Relaxed structures: Ti3VS3Se5

A uniaxial stress strained Ti3VS3Se5 along [1-100]. Positive strain is tensile. The atoms and the rest of the lattice relaxed, so that the only stress is the imposed one.

Ti3VS3Se5 (P3m1), -1.5% uniaxial strain along [1-100], spin-polarized, relaxed in rev-vdW-DF2 (VASP):
{"group": "Cm", "cell": {"a": 5.773, "b": 3.401, "c": 24.597, "beta": 90.01}, "sites": [["S", "2a", 0.168, 0.5, 0.3186], ["S", "2a", 0.1681, 0.5, 0.4346], ["S", "2a", 0.3308, 0, 0.6819], ["Se", "2a", 0.1687, 0.5, 0.8051], ["Se", "2a", 0.1691, 0.5, 0.9386], ["Se", "2a", 0.3314, 0, 0.1982], ["Se", "2a", 0.3315, 0, 0.5548], ["Se", "2a", 0.3315, 0, 0.0647], ["Ti", "2a", 0.1666, 0.5, 0.6237], ["Ti", "2a", 0.1676, 0.5, 0.1314], ["Ti", "2a", 0.3327, 0, 0.8718], ["V", "2a", 0.3338, 0, 0.3766]]}

Ti3VS3Se5 (P3m1), +1.5% uniaxial strain along [1-100], spin-polarized, relaxed in rev-vdW-DF2 (VASP):
{"group": "Cm", "cell": {"a": 5.948, "b": 3.368, "c": 24.44, "beta": 90.01}, "sites": [["S", "2a", 0.1642, 0.5, 0.6818], ["S", "2a", 0.3346, 0, 0.3186], ["S", "2a", 0.3347, 0, 0.4346], ["Se", "2a", 0.1649, 0.5, 0.5547], ["Se", "2a", 0.1649, 0.5, 0.1983], ["Se", "2a", 0.1651, 0.5, 0.0648], ["Se", "2a", 0.3353, 0, 0.805], ["Se", "2a", 0.3356, 0, 0.9386], ["Ti", "2a", 0.1666, 0.5, 0.8717], ["Ti", "2a", 0.333, 0, 0.6237], ["Ti", "2a", 0.3338, 0, 0.1315], ["V", "2a", 0.1673, 0.5, 0.3766]]}

Ti3VS3Se5 (P3m1), +3% uniaxial strain along [1-100], spin-polarized, relaxed in rev-vdW-DF2 (VASP):
{"group": "Cm", "cell": {"a": 6.036, "b": 3.355, "c": 24.362, "beta": 90.02}, "sites": [["S", "2a", 0.161, 0.5, 0.6817], ["S", "2a", 0.3365, 0, 0.3187], ["S", "2a", 0.3366, 0, 0.4346], ["Se", "2a", 0.1627, 0.5, 0.5547], ["Se", "2a", 0.1632, 0.5, 0.1983], ["Se", "2a", 0.1634, 0.5, 0.0648], ["Se", "2a", 0.3373, 0, 0.805], ["Se", "2a", 0.3379, 0, 0.9386], ["Ti", "2a", 0.1671, 0.5, 0.8717], ["Ti", "2a", 0.3317, 0, 0.6237], ["Ti", "2a", 0.3338, 0, 0.1316], ["V", "2a", 0.1689, 0.5, 0.3767]]}

Ti3VS3Se5 (P3m1), +3% uniaxial strain along [1-100], other dimensions held, spin-polarized, relaxed in rev-vdW-DF2 (VASP):
{"group": "Cm", "cell": {"a": 6.036, "b": 3.384, "c": 24.52, "beta": 90.0}, "sites": [["S", "2a", 0.162, 0.5, 0.681], ["S", "2a", 0.3355, 0, 0.3191], ["S", "2a", 0.3356, 0, 0.4342], ["Se", "2a", 0.1635, 0.5, 0.1979], ["Se", "2a", 0.1637, 0.5, 0.5549], ["Se", "2a", 0.1638, 0.5, 0.0655], ["Se", "2a", 0.3372, 0, 0.8056], ["Se", "2a", 0.3375, 0, 0.9382], ["Ti", "2a", 0.1677, 0.5, 0.8718], ["Ti", "2a", 0.332, 0, 0.6235], ["Ti", "2a", 0.3333, 0, 0.1317], ["V", "2a", 0.1682, 0.5, 0.3767]]}
